Relaxed structures: RbMnSb

One point defect at a time was put into strained RbMnSb: Sb vacancy; Rb vacancy; H interstitial. The perfect cell has 24 atoms. Its lattice was held, and the atoms relaxed.

RbMnSb (P4/nmm), under -1.5% of biaxial strain in the (001) plane (on the ordered crystal's own axes), spin-polarized, relaxed in PBEsol (VASP):
{"group": "P4/nmm", "origin": 2, "cell": {"a": 4.497, "c": 8.712}, "sites": [["Mn", "2a", 0.25, 0.75, 0], ["Rb", "2c", 0.25, 0.25, 0.652], ["Sb", "2c", 0.25, 0.25, 0.1732]]}

A neutral Sb vacancy in RbMnSb (P4/nmm), under -1.5% of biaxial strain in the (001) plane (on the ordered crystal's own axes), 24-atom cell, spin-polarized, relaxed in PBEsol (VASP):
23
Lattice="0 -8.9937 0 8.9937 0 0 -4.4969 -4.4969 8.7125" pbc="T T T"
Mn 4.701 -8.994 0.067
Mn 8.79 -8.994 0.067
Mn 6.745 -7.052 0.065
Mn 6.745 -1.941 0.065
Sb 2.248 -8.994 1.42
Sb 6.745 -4.497 1.375
Sb 2.248 -4.497 1.594
Rb -0.054 -6.792 2.962
Rb 4.551 -6.792 2.962
Rb -0.054 -2.201 2.962
Rb 4.551 -2.201 2.962
Rb 2.248 -4.497 5.614
Rb 2.248 -8.994 5.747
Rb -2.248 -4.497 5.709
Rb -2.248 -8.994 5.76
Sb 0.004 -11.254 7.221
Sb 4.493 -11.254 7.221
Sb 0.004 -6.733 7.221
Sb 4.493 -6.733 7.221
Mn -2.248 -11.183 8.708
Mn -4.421 -8.994 8.704
Mn -0.076 -8.994 8.704
Mn -2.248 -6.804 8.708

A neutral Rb vacancy in RbMnSb (P4/nmm), under -1.5% of biaxial strain in the (001) plane (on the ordered crystal's own axes), 24-atom cell, spin-polarized, relaxed in PBEsol (VASP):
{"group": "I4mm", "cell": {"a": 8.994, "c": 17.425}, "sites": [["Mn", "8d", 0, 0.2465, 0.501], ["Mn", "8d", 0, 0.2537, 0.9968], ["Rb", "2a", 0, 0, 0.8272], ["Rb", "4b", 0, 0.5, 0.3246], ["Rb", "8c", 0.2407, 0.2407, 0.1787], ["Sb", "2a", 0, 0, 0.0784], ["Sb", "2a", 0, 0, 0.5916], ["Sb", "4b", 0, 0.5, 0.0865], ["Sb", "8c", 0.2454, 0.2454, 0.4122]]}

A neutral H interstitial in RbMnSb (P4/nmm), under -1.5% of biaxial strain in the (001) plane (on the ordered crystal's own axes), 24-atom cell, spin-polarized, relaxed in PBEsol (VASP):
25
Lattice="0 -8.9937 0 8.9937 0 0 -4.4969 -4.4969 8.7125" pbc="T T T"
Mn 0.07 -4.579 0.03
Mn 2.336 -2.358 0.008
Sb 6.729 -4.581 1.421
Sb 2.313 -9.063 1.479
Sb 6.805 -9.077 1.475
Sb 2.298 -4.569 1.62
Rb 0.03 -6.822 2.994
Rb 4.562 -6.836 3.019
Rb 0.028 -2.331 2.998
Rb 4.563 -2.321 3.017
Rb -2.191 -9.073 5.514
Rb 2.326 -9.078 5.666
Rb -2.192 -4.586 5.662
Rb 2.351 -4.594 5.659
Sb 0.093 -11.35 7.145
Sb 4.6 -11.304 7.194
Sb 4.591 -6.851 7.197
Sb 0.063 -6.842 7.166
H -1.459 -9.218 7.899
Mn -0.068 -9.108 8.633
Mn -2.14 -11.264 8.703
Mn 2.322 -11.344 8.66
Mn 2.309 -6.81 8.66
Mn -4.43 -4.58 8.683
Mn 0.067 -4.59 8.676
